Trigonal PbGe5C6 from first principles

PbGe5C6 was built from PbSi5C6 (P3m1; itself made from SiC by substitution) by replacing Si by Ge.

Method
GPAW relaxed the cell in PBEsol, with GPAW's PBE PAW data sets, plane waves to 550 eV, Gaussian smearing of 0.02 eV. That geometry also served for the hybrid PBE0@PBE (GPAW).

Computing times, on virtual CPUs of a shared server
Method | k-points | One run
PBEsol (GPAW) | 8×8×2 | 1.9 min on 2 CPUs
r2SCAN+D3(BJ) (VASP) | 8×8×2 | not given
PBE0@PBE (GPAW) | 5×5×1 | 82 s on 2 CPUs
One run is the wall time to compute the 12-atom cell from scratch, at fixed geometry with those k-points, plus any analysis of its bands, orbitals and charges, which differs between methods.

The PBE0@PBE k-mesh misses a band edge, which was reached by a step of 0.08 eV along the PBEsol bands. Spin-orbit coupling is left out of the properties listed below, though the crystal holds Pb. The formation energy's elemental references include diamond-cubic C.

Properties
Band gap (eV): PBEsol gives 0.91, PBE0@PBE gives 2.41
Formation energy (eV/atom): PBEsol gives 0.632
Volume per atom (Å³): PBEsol gives 12.93

In PBEsol the gap is indirect; the valence edge is mainly C p.

Stability
At 0 K, the machine-learned potential PET-MAD-S 1.6 finds no imaginary vibration in a supercell of 48 atoms. In PBEsol it is unstable against its elements.

Structure
data_PbGe5C6
_symmetry_space_group_name_H-M 'P3m1'
_symmetry_Int_Tables_number 156
_cell_length_a 3.309
_cell_length_b 3.309
_cell_length_c 16.364
_cell_angle_alpha 90
_cell_angle_beta 90
_cell_angle_gamma 120
loop_
_atom_site_label
_atom_site_fract_x
_atom_site_fract_y
_atom_site_fract_z
C1 0 0 0.8661
C2 0 0 0.3831
C3 0.3333 0.6667 0.7054
C4 0.6667 0.3333 0.225
C5 0.6667 0.3333 0.5448
C6 0.3333 0.6667 0.0268
Ge1 0.3333 0.6667 0.8266
Ge2 0.6667 0.3333 0.3436
Ge3 0.6667 0.3333 0.6659
Ge4 0 0 0.5049
Ge5 0 0 0.9881
Pb1 0.3333 0.6667 0.1658